Crystal record: SrRhO6I (P312)

The starting structure is a calculated one, made by putting other elements into a structure from the Materials Project or the Crystallography Open Database and relaxing it with the learned potential PET-OMat.

How was it computed?
We optimised the atoms and lattice with plane-wave HSE06 in our DFT code, keeping the symmetry. We then ran RPA@r2SCAN (VASP) on the result. For comparison we relaxed it with r2SCAN (our DFT code).

Computing times, on virtual CPUs of a shared AMD EPYC server
Method | k-points | One run
HSE06 (our DFT code) | 5×5×4 | 71 s on 2 CPUs
r2SCAN (our DFT code) | 5×5×4 | 33 s on 1 CPU
r2SCAN+rVV10 (our DFT code) | 5×5×4 | 18 s on 1 CPU
rMGGAC (VASP) | 5×5×4 | not given
DD-RSH-CAM (VASP) | 3×3×3 | not given
RPA@r2SCAN (VASP) | n/a | not given
PBEsol+DMFT (w2dynamics) | 8×8×8 | not given
One run is the wall time to compute the 9-atom cell from scratch, at fixed geometry with those k-points, plus any analysis of its bands, orbitals and charges, which differs between methods. One run of DD-RSH-CAM (VASP) leaves out the run for its permittivity. The RPA's time for a cell covers about twenty starts of its program, on the primitive cell and several k-meshes, which count as one run. DMFT's k-points and times are for primitive cells, which can have fewer atoms, and one run covers its bands and all the iterations of its loop.

Spin-orbit coupling is left out of the properties listed below, though the crystal holds I. The formation energy's elemental references include the I2 molecule. The RPA's numerical error is about 5 meV per atom in a crystal with a clear gap and 15 in one without, or at times three times that, so it doesn't resolve smaller differences. A review of the runs doubts the band gap from rMGGAC (VASP), as the result may owe much to the strain of another method's geometry.

Where are the atoms?
The crystal is trigonal (P312). Its primitive cell in extended XYZ format, in Å:
9
Lattice="5.1826 0 0 -2.5913 4.4882 0 0 0 5.3939" pbc="T T T"
O 1.914 0.088 3.757
O 4.15 1.614 3.757
O 1.71 2.787 3.757
O 3.472 2.787 1.637
O 3.268 0.088 1.637
O 1.033 1.614 1.637
Sr 0 0 0
Rh 0 2.992 2.697
I 2.591 1.496 2.697

What is known of its stability?
At 0 K, HSE06 finds no imaginary vibration at the zone centre.

What does the calculation predict?
Method | Band gap (eV) | Formation energy (eV/atom) | Volume per atom (Å³) | Harmonic-mean electron mass (m_e)
HSE06 | 3.62 | −1.221 | 13.94 | n/a
r2SCAN | 2.06 | −1.326 | 14.05 | 0.947
RPA@r2SCAN | n/a | −1.285 | n/a | n/a

In HSE06 the gap is indirect. Local-orbital BLYP in the program SIESTA disagrees on the harmonic-mean electron mass, giving 1.625 m_e. The hybrid DD-RSH-CAM in the program VASP disagrees on the band gap, giving 5.25 eV. Dynamical mean-field theory (PBEsol+DMFT in w2dynamics; U = 4.5 eV and J = 0.67 eV on Rh d; a static U of 3 eV on I p and 8 eV on O p) describes the paramagnet at 600 K. Such results depend on U and J, and a gap is typically 0.6 eV off. The paramagnet is an insulator, whose states are 76% Rh d just below the gap and 41% just above. It has a gap of about 2.8 eV and no large unscreened d moment.